Relaxed structures: La2Sn2O7

In La2Sn2O7, one Sn atom in 8 was replaced by Si, Fe or Nb. All runs used one cell of 44 atoms, in which the atoms and the lattice relaxed.

Si substituting for Sn in La2Sn2O7 (Fd-3m), 1 in 8, relaxed in HSE06:
{"group": "P2/m", "cell": {"a": 7.501, "b": 7.503, "c": 10.606, "beta": 90.02}, "sites": [["La", "1a", 0, 0, 0], ["La", "1d", 0.5, 0, 0], ["La", "1f", 0, 0.5, 0.5], ["La", "1h", 0.5, 0.5, 0.5], ["La", "4o", 0.255, 0.2462, 0.7457], ["O", "2m", 0.2493, 0, 0.1692], ["O", "2m", 0.2506, 0, 0.874], ["O", "2m", 0.2697, 0, 0.5661], ["O", "2n", 0.2511, 0.5, 0.6244], ["O", "2n", 0.2514, 0.5, 0.9197], ["O", "2n", 0.258, 0.5, 0.3342], ["O", "4o", 0.0378, 0.2045, 0.3743], ["O", "4o", 0.0465, 0.2953, 0.1271], ["O", "4o", 0.4514, 0.1818, 0.3856], ["O", "4o", 0.4568, 0.2943, 0.1288], ["Si", "1g", 0.5, 0, 0.5], ["Sn", "1b", 0, 0.5, 0], ["Sn", "1c", 0, 0, 0.5], ["Sn", "1e", 0.5, 0.5, 0], ["Sn", "4o", 0.2518, 0.2455, 0.2544]]}

Si substituting for Sn in La2Sn2O7 (Fd-3m), 1 in 8, relaxed in PBEsol:
{"group": "P2/m", "cell": {"a": 7.5, "b": 7.498, "c": 10.605, "beta": 90.04}, "sites": [["La", "1a", 0, 0, 0], ["La", "1d", 0.5, 0, 0], ["La", "1f", 0, 0.5, 0.5], ["La", "1h", 0.5, 0.5, 0.5], ["La", "4o", 0.245, 0.2463, 0.7458], ["O", "2m", 0.23, 0, 0.5671], ["O", "2m", 0.2492, 0, 0.8741], ["O", "2m", 0.2509, 0, 0.167], ["O", "2n", 0.2419, 0.5, 0.3361], ["O", "2n", 0.2486, 0.5, 0.9173], ["O", "2n", 0.249, 0.5, 0.6242], ["O", "4o", 0.0414, 0.2924, 0.1287], ["O", "4o", 0.0471, 0.1829, 0.3858], ["O", "4o", 0.4557, 0.2933, 0.1272], ["O", "4o", 0.4647, 0.2066, 0.3741], ["Si", "1c", 0, 0, 0.5], ["Sn", "1b", 0, 0.5, 0], ["Sn", "1e", 0.5, 0.5, 0], ["Sn", "1g", 0.5, 0, 0.5], ["Sn", "4o", 0.2483, 0.2455, 0.2545]]}

Si substituting for Sn in La2Sn2O7 (Fd-3m), 1 in 8, relaxed in r2SCAN:
{"group": "P2/m", "cell": {"a": 7.521, "b": 7.522, "c": 10.635, "beta": 90.0}, "sites": [["La", "1a", 0, 0, 0], ["La", "1d", 0.5, 0, 0], ["La", "1f", 0, 0.5, 0.5], ["La", "1h", 0.5, 0.5, 0.5], ["La", "4o", 0.255, 0.2462, 0.7457], ["O", "2m", 0.2493, 0, 0.1692], ["O", "2m", 0.2506, 0, 0.8741], ["O", "2m", 0.2699, 0, 0.5659], ["O", "2n", 0.251, 0.5, 0.6243], ["O", "2n", 0.2513, 0.5, 0.9196], ["O", "2n", 0.258, 0.5, 0.3342], ["O", "4o", 0.0377, 0.2044, 0.3743], ["O", "4o", 0.0465, 0.2953, 0.1271], ["O", "4o", 0.4514, 0.1815, 0.3858], ["O", "4o", 0.4567, 0.2944, 0.1287], ["Si", "1g", 0.5, 0, 0.5], ["Sn", "1b", 0, 0.5, 0], ["Sn", "1c", 0, 0, 0.5], ["Sn", "1e", 0.5, 0.5, 0], ["Sn", "4o", 0.2518, 0.2455, 0.2545]]}

Fe substituting for Sn in La2Sn2O7 (Fd-3m), 1 in 8, spin-polarized, relaxed in HSE06:
{"group": "P2/m", "cell": {"a": 7.593, "b": 7.505, "c": 10.624, "beta": 90.29}, "sites": [["Fe", "1a", 0, 0, 0], ["La", "1b", 0, 0.5, 0], ["La", "1c", 0, 0, 0.5], ["La", "1e", 0.5, 0.5, 0], ["La", "1g", 0.5, 0, 0.5], ["La", "4o", 0.2512, 0.2455, 0.7539], ["O", "2m", 0.2499, 0, 0.3307], ["O", "2m", 0.2506, 0, 0.6235], ["O", "2m", 0.2553, 0, 0.9159], ["O", "2n", 0.238, 0.5, 0.1682], ["O", "2n", 0.2482, 0.5, 0.8763], ["O", "2n", 0.2496, 0.5, 0.5776], ["O", "4o", 0.0422, 0.294, 0.3714], ["O", "4o", 0.0466, 0.1877, 0.1173], ["O", "4o", 0.4513, 0.2087, 0.124], ["O", "4o", 0.4541, 0.2952, 0.3732], ["Sn", "1d", 0.5, 0, 0], ["Sn", "1f", 0, 0.5, 0.5], ["Sn", "1h", 0.5, 0.5, 0.5], ["Sn", "4o", 0.2482, 0.2478, 0.2484]]}

Fe substituting for Sn in La2Sn2O7 (Fd-3m), 1 in 8, spin-polarized, relaxed in r2SCAN:
{"group": "P2/m", "cell": {"a": 7.614, "b": 7.525, "c": 10.65, "beta": 90.27}, "sites": [["Fe", "1a", 0, 0, 0], ["La", "1b", 0, 0.5, 0], ["La", "1c", 0, 0, 0.5], ["La", "1e", 0.5, 0.5, 0], ["La", "1g", 0.5, 0, 0.5], ["La", "4o", 0.2509, 0.2456, 0.7539], ["O", "2m", 0.2498, 0, 0.3308], ["O", "2m", 0.2505, 0, 0.6235], ["O", "2m", 0.2551, 0, 0.916], ["O", "2n", 0.2383, 0.5, 0.1681], ["O", "2n", 0.2483, 0.5, 0.8764], ["O", "2n", 0.2496, 0.5, 0.5778], ["O", "4o", 0.0423, 0.2941, 0.3715], ["O", "4o", 0.0469, 0.1876, 0.1174], ["O", "4o", 0.4514, 0.2086, 0.124], ["O", "4o", 0.4541, 0.2952, 0.3732], ["Sn", "1d", 0.5, 0, 0], ["Sn", "1f", 0, 0.5, 0.5], ["Sn", "1h", 0.5, 0.5, 0.5], ["Sn", "4o", 0.2482, 0.2477, 0.2483]]}

Nb substituting for Sn in La2Sn2O7 (Fd-3m), 1 in 8, spin-polarized, relaxed in HSE06:
{"group": "P2/m", "cell": {"a": 7.558, "b": 7.565, "c": 10.694, "beta": 90.07}, "sites": [["La", "1a", 0, 0, 0], ["La", "1d", 0.5, 0, 0], ["La", "1f", 0, 0.5, 0.5], ["La", "1h", 0.5, 0.5, 0.5], ["La", "4o", 0.2506, 0.2495, 0.7494], ["Nb", "1g", 0.5, 0, 0.5], ["O", "2m", 0.2498, 0, 0.8751], ["O", "2m", 0.2512, 0, 0.1709], ["O", "2m", 0.2514, 0, 0.5809], ["O", "2n", 0.2498, 0.5, 0.625], ["O", "2n", 0.2499, 0.5, 0.9201], ["O", "2n", 0.2502, 0.5, 0.3303], ["O", "4o", 0.0453, 0.295, 0.1251], ["O", "4o", 0.0463, 0.2049, 0.3756], ["O", "4o", 0.4553, 0.295, 0.1251], ["O", "4o", 0.4569, 0.2051, 0.3758], ["Sn", "1b", 0, 0.5, 0], ["Sn", "1c", 0, 0, 0.5], ["Sn", "1e", 0.5, 0.5, 0], ["Sn", "4o", 0.2505, 0.2502, 0.2502]]}

Nb substituting for Sn in La2Sn2O7 (Fd-3m), 1 in 8, spin-polarized, relaxed in PBEsol (doubtful):
{"group": "P2/m", "cell": {"a": 7.58, "b": 7.554, "c": 10.703, "beta": 90.26}, "sites": [["La", "1a", 0, 0, 0], ["La", "1d", 0.5, 0, 0], ["La", "1f", 0, 0.5, 0.5], ["La", "1h", 0.5, 0.5, 0.5], ["La", "4o", 0.2486, 0.2499, 0.75], ["Nb", "1c", 0, 0, 0.5], ["O", "2m", 0.244, 0, 0.5774], ["O", "2m", 0.2493, 0, 0.8746], ["O", "2m", 0.2507, 0, 0.1673], ["O", "2n", 0.2472, 0.5, 0.334], ["O", "2n", 0.2493, 0.5, 0.6246], ["O", "2n", 0.2494, 0.5, 0.9175], ["O", "4o", 0.042, 0.2925, 0.1261], ["O", "4o", 0.0466, 0.2, 0.378], ["O", "4o", 0.4592, 0.293, 0.1253], ["O", "4o", 0.4602, 0.2075, 0.3744], ["Sn", "1b", 0, 0.5, 0], ["Sn", "1e", 0.5, 0.5, 0], ["Sn", "1g", 0.5, 0, 0.5], ["Sn", "4o", 0.252, 0.2502, 0.2494]]}

Nb substituting for Sn in La2Sn2O7 (Fd-3m), 1 in 8, spin-polarized, relaxed in r2SCAN:
{"group": "P2/m", "cell": {"a": 7.581, "b": 7.585, "c": 10.724, "beta": 90.04}, "sites": [["La", "1a", 0, 0, 0], ["La", "1d", 0.5, 0, 0], ["La", "1f", 0, 0.5, 0.5], ["La", "1h", 0.5, 0.5, 0.5], ["La", "4o", 0.2506, 0.2495, 0.7494], ["Nb", "1g", 0.5, 0, 0.5], ["O", "2m", 0.2499, 0, 0.8751], ["O", "2m", 0.2511, 0, 0.1709], ["O", "2m", 0.2516, 0, 0.5807], ["O", "2n", 0.2498, 0.5, 0.625], ["O", "2n", 0.25, 0.5, 0.92], ["O", "2n", 0.2502, 0.5, 0.3304], ["O", "4o", 0.0451, 0.295, 0.1251], ["O", "4o", 0.0462, 0.2049, 0.3755], ["O", "4o", 0.4553, 0.295, 0.1251], ["O", "4o", 0.4565, 0.2049, 0.3759], ["Sn", "1b", 0, 0.5, 0], ["Sn", "1c", 0, 0, 0.5], ["Sn", "1e", 0.5, 0.5, 0], ["Sn", "4o", 0.2503, 0.2503, 0.2501]]}
